Relaxed structures: Ti3InN4

In Ti3InN4, every Ti atom was replaced by Sc, V, Nb or Hf. Each began in the structure of Ti3InN4, and the atoms and the lattice relaxed within its symmetry.

V3InN4 (Pm-3m), spin-polarized, not the ground state, unstable to distortion according to a learned potential, relaxed in PBEsol (Quantum ESPRESSO):
{"group": "Pm-3m", "cell": {"a": 4.265}, "sites": [["In", "1a", 0, 0, 0], ["N", "1b", 0.5, 0.5, 0.5], ["N", "3d", 0, 0, 0.5], ["V", "3c", 0, 0.5, 0.5]]}

Sc3InN4 (Pm-3m), held on the lattice of Ti3InN4, relaxed in PBEsol (Quantum ESPRESSO):
{"group": "Pm-3m", "cell": {"a": 4.333}, "sites": [["In", "1a", 0, 0, 0], ["N", "1b", 0.5, 0.5, 0.5], ["N", "3d", 0, 0, 0.5], ["Sc", "3c", 0, 0.5, 0.5]]}
